Relaxed structures: LaY2LuO6

In LaY2LuO6, one Lu atom in 4 was replaced by Mg or Sn. All runs used one cell of 40 atoms, in which the atoms and the lattice relaxed.

Mg substituting for Lu in LaY2LuO6 (P3m1), 1 in 4, spin-polarized, relaxed in PBEsol:
{"group": "P3m1", "cell": {"a": 7.389, "c": 11.595}, "sites": [["La", "1a", 0, 0, 0.3831], ["La", "3d", 0.5007, 0.0013, 0.3786], ["Lu", "3d", 0.0059, 0.5029, 0.8789], ["Mg", "1a", 0, 0, 0.8525], ["O", "1a", 0, 0, 0.153], ["O", "1a", 0, 0, 0.6738], ["O", "1b", "1/3", "2/3", 0.3124], ["O", "1b", "1/3", "2/3", 0.822], ["O", "1c", "2/3", "1/3", 0.5099], ["O", "1c", "2/3", "1/3", 0.9909], ["O", "3d", 0.1706, 0.3413, 0.5108], ["O", "3d", 0.1854, 0.3707, 0.9969], ["O", "3d", 0.3184, 0.1592, 0.8374], ["O", "3d", 0.3275, 0.1637, 0.3106], ["O", "3d", 0.5022, 0.0043, 0.6875], ["O", "3d", 0.5036, 0.0073, 0.1654], ["Y", "1b", "1/3", "2/3", 0.1171], ["Y", "1b", "1/3", "2/3", 0.6335], ["Y", "3d", 0.3336, 0.1668, 0.1114], ["Y", "3d", 0.3342, 0.1671, 0.6398]]}

Sn substituting for Lu in LaY2LuO6 (P3m1), 1 in 4, spin-polarized, relaxed in PBEsol:
{"group": "P3m1", "cell": {"a": 7.397, "c": 11.668}, "sites": [["La", "1a", 0, 0, 0.3783], ["La", "3d", 0.5008, 0.0016, 0.3781], ["Lu", "3d", 0.011, 0.5055, 0.8781], ["O", "1a", 0, 0, 0.158], ["O", "1a", 0, 0, 0.6862], ["O", "1b", "1/3", "2/3", 0.3152], ["O", "1b", "1/3", "2/3", 0.8175], ["O", "1c", "2/3", "1/3", 0.5094], ["O", "1c", "2/3", "1/3", 0.9949], ["O", "3d", 0.1655, 0.3311, 0.5117], ["O", "3d", 0.1855, 0.3711, 0.9914], ["O", "3d", 0.3275, 0.1638, 0.833], ["O", "3d", 0.3311, 0.1656, 0.3111], ["O", "3d", 0.5017, 0.0034, 0.6846], ["O", "3d", 0.5023, 0.0045, 0.1668], ["Sn", "1a", 0, 0, 0.8751], ["Y", "1b", "1/3", "2/3", 0.1175], ["Y", "1b", "1/3", "2/3", 0.6319], ["Y", "3d", 0.3342, 0.1671, 0.6362], ["Y", "3d", 0.3368, 0.1684, 0.1142]]}
